Cd4Mg4Te7Se (P3m1)

Cd4Mg4Te7Se was built from CdHgTe2 (P3m1; itself made from CdTe by substitution) by replacing 12.5% of the Te by Se in an ordered pattern, then replacing Hg by Mg.

How was it computed?
The geometry is from PBEsol (VASP, 450 eV cutoff) under symmetry constraints. Values from the machine-learned potential PET-OMat-S follow a separate relaxation.

Computing times, on virtual CPUs of a shared server
Method | k-points | One run
PBEsol (VASP) | 3×3×3 | 5 min on 1 CPU
PET-OMat-S | n/a | under 1 s on 1 CPU
One run is the wall time to compute the 16-atom cell from scratch, at fixed geometry with those k-points, plus any analysis of its bands, orbitals and charges, which differs between methods.

Spin-orbit coupling is left out of the properties listed below, though the crystal holds Te.

Where are the atoms?
The crystal is trigonal (P3m1). Its primitive cell in POSCAR format:
Cd4Mg4Te7Se
1.0
0 -7.3941 0
-4.5381 0 7.8602
-9.0762 0 0
Cd Se Te Mg
4 1 7 4
Direct
0.4982 0.8459 0.8271
0.4964 0.8333 0.3333
0.4982 0.3271 0.8271
0.4982 0.3271 0.3459
0.3766 0.1667 0.6667
0.3709 0.1693 0.1654
0.3709 0.6654 0.6693
0.3709 0.6654 0.1654
0.8789 0.8403 0.8299
0.8759 0.8333 0.3333
0.8789 0.3299 0.8299
0.8789 0.3299 0.3403
0.0269 0.1667 0.6667
0.9934 0.168 0.166
0.9934 0.666 0.668
0.9934 0.666 0.166

What does the calculation predict?
Property | Method and value
Band gap (eV) | PBEsol gives 1.12
Formation energy (eV/atom) | PBEsol gives −0.621, PET-OMat-S gives −0.694
Volume per atom (Å³) | PBEsol gives 32.97, PET-OMat-S gives 34.53
Bulk modulus (GPa) | PET-OMat-S gives 36

In PBEsol the gap is direct; the valence edge is mainly Te p. Local-orbital RPBE in the program SIESTA disagrees on the band gap, giving 1.51 eV.

What is known of its stability?
At 0 K, PET-OMat-S finds no imaginary vibration in a supercell of 32 atoms.